Relaxed structures: MoAl

A uniaxial stress strained MoAl along [100]. Positive strain is tensile. The atoms and the rest of the lattice relaxed, so that the only stress is the imposed one.

MoAl (Cmmm), +1.5% uniaxial strain along [100], relaxed in r2SCAN (VASP):
{"group": "Cmmm", "cell": {"a": 3.328, "b": 4.311, "c": 4.237}, "sites": [["Al", "2a", 0, 0, 0], ["Mo", "2c", 0, 0.5, 0.5]]}

MoAl (Cmmm), +1.5% uniaxial strain along [100], relaxed in PBEsol (VASP):
{"group": "Cmmm", "cell": {"a": 3.31, "b": 4.298, "c": 4.224}, "sites": [["Al", "2a", 0, 0, 0], ["Mo", "2c", 0, 0.5, 0.5]]}

MoAl (Cmmm), +3% uniaxial strain along [100], relaxed in r2SCAN (VASP):
{"group": "Cmmm", "cell": {"a": 3.378, "b": 4.284, "c": 4.216}, "sites": [["Al", "2a", 0, 0, 0], ["Mo", "2c", 0, 0.5, 0.5]]}

MoAl (Cmmm), +3% uniaxial strain along [100], relaxed in PBEsol (VASP):
{"group": "Cmmm", "cell": {"a": 3.358, "b": 4.271, "c": 4.203}, "sites": [["Al", "2a", 0, 0, 0], ["Mo", "2c", 0, 0.5, 0.5]]}

MoAl (Cmmm), +4.5% uniaxial strain along [100], relaxed in r2SCAN (VASP):
{"group": "Cmmm", "cell": {"a": 3.427, "b": 4.255, "c": 4.194}, "sites": [["Al", "2a", 0, 0, 0], ["Mo", "2c", 0, 0.5, 0.5]]}

MoAl (Cmmm), +4.5% uniaxial strain along [100], relaxed in PBEsol (VASP):
{"group": "Cmmm", "cell": {"a": 3.407, "b": 4.241, "c": 4.181}, "sites": [["Al", "2a", 0, 0, 0], ["Mo", "2c", 0, 0.5, 0.5]]}

MoAl (Cmmm), +4.5% uniaxial strain along [100], other dimensions held, relaxed in r2SCAN (VASP):
{"group": "Cmmm", "cell": {"a": 3.427, "b": 4.336, "c": 4.256}, "sites": [["Al", "2a", 0, 0, 0], ["Mo", "2c", 0, 0.5, 0.5]]}

MoAl (Cmmm), +4.5% uniaxial strain along [100], other dimensions held, relaxed in PBEsol (VASP):
{"group": "Cmmm", "cell": {"a": 3.407, "b": 4.323, "c": 4.244}, "sites": [["Al", "2a", 0, 0, 0], ["Mo", "2c", 0, 0.5, 0.5]]}
